Relaxed structures: Ge7S3SeTe3

One point defect at a time was put into Ge7S3SeTe3: Se-on-S antisite (site 2 of 3); Se vacancy; S interstitial. The perfect cell has 70 atoms. Its lattice was held, and the atoms relaxed.

Ge7S3SeTe3 (P1), relaxed in PBEsol:
70
Lattice="-0.1647 -7.9267 4.1536 0.3294 -3.9634 -8.3071 19.882 1.9817 -0.0921" pbc="T T T"
Ge 5.812 -3.87 -7.461
S 3.394 -3.861 -7.439
Ge 11.545 -3.966 -7.15
S 8.974 -3.97 -6.971
Ge 17.591 -4.054 -6.78
Te 14.581 -4.011 -6.756
S 20.111 -4.049 -6.414
Ge 3.082 -5.838 -5.897
Ge 8.857 -5.897 -5.41
Ge 8.857 -1.934 -5.41
Te 5.886 -5.848 -5.24
Ge 14.274 -5.959 -4.893
Ge 14.274 -1.996 -4.893
Se 11.585 -5.957 -4.782
Se 11.585 -1.994 -4.782
Ge 0.264 -8.027 -4.738
Ge 0.264 -4.063 -4.738
Te 17.378 -6.034 -4.557
Te 17.378 -2.071 -4.557
S 3.229 -7.824 -3.285
Ge 5.647 -7.833 -3.308
S 3.229 -3.861 -3.285
Ge 5.647 -3.87 -3.308
Ge 11.38 -7.929 -2.996
Ge 11.38 -3.966 -2.996
S 8.809 -7.933 -2.817
S 8.809 -3.97 -2.817
Te 14.416 -7.974 -2.602
Ge 17.426 -8.018 -2.626
Ge 17.426 -4.054 -2.626
Te 14.416 -4.011 -2.602
Ge 17.426 -0.091 -2.626
Te 14.416 -0.047 -2.602
S 19.946 -8.012 -2.261
S 19.946 -4.049 -2.261
S 19.946 -0.085 -2.261
Ge 2.917 -9.802 -1.744
Ge 2.917 -5.838 -1.744
Ge 2.917 -1.875 -1.744
Ge 8.692 -5.897 -1.257
Ge 8.692 -1.934 -1.257
Te 5.721 -9.811 -1.087
Te 5.721 -5.848 -1.087
Te 5.721 -1.885 -1.087
Ge 14.11 -5.959 -0.739
Ge 14.11 -1.996 -0.739
Ge 0.099 -8.027 -0.585
Se 11.421 -5.957 -0.628
Ge 0.099 -4.063 -0.585
Se 11.421 -1.994 -0.628
Te 17.213 -6.034 -0.403
Te 17.213 -2.071 -0.403
Ge 5.482 -7.833 0.846
Ge 5.482 -3.87 0.846
S 3.064 -7.824 0.868
S 3.064 -3.861 0.868
Ge 11.216 -7.929 1.157
Ge 11.216 -3.966 1.157
S 8.645 -7.933 1.336
S 8.645 -3.97 1.336
Ge 17.262 -4.054 1.527
Te 14.251 -4.011 1.551
S 19.782 -4.049 1.893
Ge 2.753 -5.838 2.41
Ge 8.527 -5.897 2.897
Te 5.557 -5.848 3.067
Ge 13.945 -5.959 3.414
Se 11.256 -5.957 3.525
Ge -0.066 -8.027 3.569
Te 17.048 -6.034 3.751

A neutral Se-on-S antisite (site 2 of 3) in Ge7S3SeTe3 (P1), 70-atom cell, relaxed in PBEsol:
70
Lattice="-0.1647 -7.9267 4.1536 0.3294 -3.9634 -8.3071 19.882 1.9817 -0.0921" pbc="T T T"
Se 3.326 -3.88 -7.583
Ge 5.903 -3.891 -7.53
Ge 11.545 -3.956 -7.153
S 8.961 -3.964 -6.995
Te 14.571 -4.006 -6.731
Ge 17.566 -4.038 -6.745
S 20.113 -4.046 -6.36
Ge 3.055 -5.944 -5.93
Ge 8.841 -5.898 -5.433
Ge 8.837 -1.931 -5.427
Te 5.881 -5.876 -5.297
Ge 14.262 -5.956 -4.865
Ge 14.257 -1.99 -4.865
Se 11.582 -5.956 -4.777
Se 11.578 -1.99 -4.775
Ge 0.256 -8.01 -4.664
Ge 0.259 -4.042 -4.698
Te 17.366 -6.019 -4.521
Te 17.375 -2.056 -4.522
Ge 5.638 -3.904 -3.366
S 3.233 -7.832 -3.332
Ge 5.668 -7.849 -3.347
S 3.225 -3.905 -3.338
Ge 11.374 -7.928 -2.996
Ge 11.372 -3.965 -2.992
S 8.795 -7.932 -2.831
S 8.813 -3.972 -2.829
Te 14.406 -7.966 -2.575
Ge 17.397 -8.001 -2.589
Te 14.426 -4.005 -2.579
Ge 17.413 -4.037 -2.593
Ge 17.429 -0.075 -2.591
Te 14.44 -0.042 -2.582
S 19.931 -7.988 -2.234
S 19.965 -4.031 -2.232
S 0.101 -2.047 -2.099
Ge 2.894 -9.735 -1.762
Ge 2.917 -5.845 -1.787
Ge 2.926 -1.906 -1.781
Ge 8.684 -5.897 -1.266
Ge 8.697 -1.94 -1.271
Te 5.703 -9.832 -1.13
Te 5.729 -5.868 -1.13
Te 5.75 -1.914 -1.148
Ge 14.108 -5.948 -0.711
Ge 14.121 -1.99 -0.716
Ge 0.102 -8.007 -0.564
Se 11.426 -5.949 -0.623
Se 11.437 -1.987 -0.626
Ge 0.104 -4.037 -0.539
Te 17.218 -6.017 -0.366
Te 17.216 -2.057 -0.364
Ge 5.498 -7.851 0.805
S 3.074 -7.848 0.841
S 3.063 -3.892 0.804
Ge 5.484 -3.883 0.793
Ge 11.214 -7.922 1.157
Ge 11.216 -3.955 1.158
S 8.655 -7.931 1.321
S 8.65 -3.962 1.317
Te 14.272 -4.003 1.576
Ge 17.263 -4.04 1.567
S -0.068 -6.031 2.067
Ge 2.765 -5.886 2.377
Ge 8.535 -5.895 2.882
Te 5.587 -5.857 3.016
Ge 13.959 -5.955 3.438
Se 11.266 -5.953 3.528
Ge -0.093 -7.997 3.658
Te 17.005 -6.021 3.791

A neutral Se vacancy in Ge7S3SeTe3 (P1), 70-atom cell, relaxed in PBEsol:
69
Lattice="-0.1647 -7.9267 4.1536 0.3294 -3.9634 -8.3071 19.882 1.9817 -0.0921" pbc="T T T"
S 3.365 -3.924 -7.632
Ge 5.824 -3.937 -7.607
S 8.974 -3.892 -7.23
Ge 11.519 -3.814 -7.07
Ge 17.32 -3.976 -6.669
Te 14.572 -3.878 -6.634
S 0.523 -6.017 -6.024
Ge 3.021 -5.971 -6.036
Ge 8.855 -1.936 -5.876
Ge 8.893 -6.043 -5.502
Te 6.059 -5.925 -5.384
Te 6.164 -1.961 -5.373
Ge 11.178 -1.939 -4.938
Se 11.641 -5.932 -4.826
Ge 14.269 -5.977 -4.624
Te 17.581 -2.014 -4.462
Ge 0.367 -8.011 -4.38
Te 17.45 -5.994 -4.446
Ge 0.428 -4.024 -4.447
S 3.25 -7.905 -3.464
Ge 5.713 -7.892 -3.445
Ge 5.775 -3.98 -3.396
S 3.322 -3.947 -3.413
Ge 11.324 -3.916 -3.189
S 8.803 -7.866 -3.126
Ge 11.363 -8.103 -2.975
S 8.873 -4.014 -2.886
Te 14.436 -3.879 -2.608
Te 14.439 -0.084 -2.609
Te 14.339 -7.991 -2.489
Ge 17.063 -7.956 -2.507
Ge 17.178 -3.963 -2.537
Ge 17.232 -0.033 -2.532
S 0.35 -5.934 -1.969
Ge 2.875 -9.877 -1.894
S 0.414 -9.848 -1.943
Ge 2.911 -5.917 -1.86
S 0.326 -2.029 -1.906
Ge 2.929 -1.995 -1.847
Ge 8.756 -5.916 -1.327
Ge 8.778 -1.964 -1.298
Te 5.89 -5.931 -1.202
Te 5.887 -1.961 -1.212
Se 11.497 -5.884 -0.682
Ge 14.162 -5.875 -0.688
Se 11.487 -1.945 -0.602
Ge 14.13 -1.857 -0.486
Ge 0.206 -7.896 -0.364
Te 17.293 -5.974 -0.346
Ge 0.176 -3.948 -0.322
Te 17.257 -2.013 -0.311
S 3.102 -7.948 0.694
Ge 5.57 -7.899 0.745
S 3.032 -3.96 0.69
Ge 5.482 -3.935 0.714
Ge 11.169 -7.929 0.968
Ge 11.217 -3.908 1.102
S 8.694 -3.974 1.212
S 8.699 -7.907 1.289
Te 14.323 -3.975 1.64
Ge 17.078 -3.984 1.646
S 0.171 -6.033 2.311
Ge 2.727 -5.994 2.289
Ge 8.577 -5.986 2.865
Te 5.71 -5.92 2.937
Ge 14.01 -6.052 3.518
Se 11.339 -5.957 3.492
Te 17.087 -5.981 3.833
Ge 0.019 -7.975 3.876

A neutral S interstitial in Ge7S3SeTe3 (P1), 70-atom cell, relaxed in PBEsol:
71
Lattice="-0.1647 -7.9267 4.1536 0.3294 -3.9634 -8.3071 19.882 1.9817 -0.0921" pbc="T T T"
S 3.308 -3.914 -7.487
Ge 5.75 -3.904 -7.466
Ge 11.452 -3.979 -7.198
S 8.878 -3.972 -7.013
Te 14.49 -3.991 -6.799
Ge 17.416 -3.993 -6.793
S 20.011 -3.779 -6.537
Ge 2.958 -5.844 -5.949
Ge 8.776 -5.913 -5.44
Ge 8.752 -1.98 -5.431
Te 5.77 -5.888 -5.222
Te 5.787 -1.926 -5.222
Ge 14.268 -5.964 -4.902
Ge 14.235 -1.994 -4.906
Se 11.523 -5.947 -4.842
Ge 0.228 -3.984 -4.783
Se 11.542 -1.97 -4.84
Te 17.318 -6.033 -4.679
Te 17.308 -1.979 -4.618
Ge 0.33 -8.349 -4.46
S 19.969 -4.115 -3.409
Ge 5.542 -7.874 -3.268
Ge 5.519 -3.911 -3.287
Ge 11.292 -7.937 -3.056
S 3.121 -7.821 -3.148
S 3.128 -3.964 -3.132
Ge 11.3 -3.943 -3.077
S 8.77 -7.927 -2.866
S 8.813 -3.916 -2.921
Ge 17.289 -4.036 -2.768
Te 14.395 -7.956 -2.656
Ge 17.275 -7.953 -2.69
Te 14.449 -3.998 -2.659
S 0.102 -9.836 -2.551
Ge 17.344 -0.069 -2.596
Te 14.431 -0.045 -2.633
S 0.09 -2.095 -1.929
Ge 2.684 -9.852 -1.781
Ge 2.877 -1.966 -1.684
Ge 3.084 -5.911 -1.451
S 0.54 -5.944 -1.299
Ge 8.772 -5.922 -1.32
Ge 8.688 -1.926 -1.333
Te 5.956 -5.873 -1.055
Te 5.727 -1.908 -1.096
Se 11.511 -5.959 -0.671
Ge 14.186 -5.975 -0.734
Se 11.405 -1.994 -0.68
Ge 14.127 -1.997 -0.748
Te 17.218 -6.044 -0.446
Te 17.151 -2.047 -0.397
Ge 0.025 -3.669 -0.057
Ge 0.121 -8.047 0.15
Ge 5.488 -7.856 0.832
S 2.992 -3.878 0.786
Ge 5.483 -3.881 0.839
S 3.019 -7.797 0.857
Ge 11.19 -7.913 1.089
Ge 11.19 -3.955 1.105
S 8.633 -7.905 1.242
S 8.58 -3.953 1.29
Ge 17.17 -4.078 1.498
Te 14.199 -4.002 1.511
S 19.729 -4.3 1.761
Ge 2.661 -5.85 2.38
Ge 8.472 -5.887 2.838
Te 5.46 -5.861 3.08
Ge 13.904 -5.957 3.395
Se 11.179 -5.956 3.48
Te 16.918 -5.999 3.714
Ge -0.156 -8 3.904
